Relaxed structures: MgMnSeTe

A uniaxial stress strained MgMnSeTe along [001]. Positive strain is tensile. Indices refer to the conventional cell of the ordered crystal (Cm). The atoms and the rest of the lattice relaxed, so that the only stress is the imposed one.

MgMnSeTe (Pm), -1% uniaxial strain along [001], spin-polarized, relaxed in PBEsol (VASP):
{"group": "Pm", "cell": {"a": 6.804, "b": 3.957, "c": 6.886, "beta": 109.5}, "sites": [["Mg", "1a", 0.4772, 0, 0.4919], ["Mg", "1b", 0.4772, 0.5, 0.9919], ["Mn", "1a", 0.0167, 0, 0.0066], ["Mn", "1b", 0.0167, 0.5, 0.5067], ["Se", "1a", 0.2439, 0, 0.7454], ["Se", "1b", 0.2439, 0.5, 0.2453], ["Te", "1a", 0.7623, 0, 0.2561], ["Te", "1b", 0.7622, 0.5, 0.7561]]}

MgMnSeTe (Pm), +1% uniaxial strain along [001], spin-polarized, relaxed in PBEsol (VASP):
{"group": "Pm", "cell": {"a": 6.855, "b": 3.94, "c": 6.942, "beta": 109.79}, "sites": [["Mg", "1a", 0.4918, 0, 0.4769], ["Mg", "1b", 0.9919, 0.5, 0.477], ["Mn", "1a", 0.0072, 0, 0.0159], ["Mn", "1b", 0.5073, 0.5, 0.0159], ["Se", "1a", 0.7454, 0, 0.2446], ["Se", "1b", 0.2453, 0.5, 0.2445], ["Te", "1a", 0.2556, 0, 0.7627], ["Te", "1b", 0.7555, 0.5, 0.7626]]}

MgMnSeTe (Pm), +2% uniaxial strain along [001], spin-polarized, relaxed in PBEsol (VASP):
{"group": "Pm", "cell": {"a": 6.842, "b": 3.932, "c": 7.01, "beta": 109.99}, "sites": [["Mg", "1a", 0.4918, 0, 0.4767], ["Mg", "1b", 0.992, 0.5, 0.4768], ["Mn", "1a", 0.0076, 0, 0.0153], ["Mn", "1b", 0.5079, 0.5, 0.0153], ["Se", "1a", 0.7452, 0, 0.245], ["Se", "1b", 0.2451, 0.5, 0.245], ["Te", "1a", 0.2553, 0, 0.763], ["Te", "1b", 0.7552, 0.5, 0.7628]]}

MgMnSeTe (Pm), +2% uniaxial strain along [001], other dimensions held, spin-polarized, relaxed in PBEsol (VASP):
{"group": "Pm", "cell": {"a": 6.883, "b": 3.949, "c": 7.011, "beta": 109.99}, "sites": [["Mg", "1a", 0.4917, 0, 0.4766], ["Mg", "1b", 0.9917, 0.5, 0.4766], ["Mn", "1a", 0.008, 0, 0.0148], ["Mn", "1b", 0.5081, 0.5, 0.0148], ["Se", "1a", 0.7446, 0, 0.2453], ["Se", "1b", 0.2446, 0.5, 0.2453], ["Te", "1a", 0.2556, 0, 0.7633], ["Te", "1b", 0.7556, 0.5, 0.7632]]}
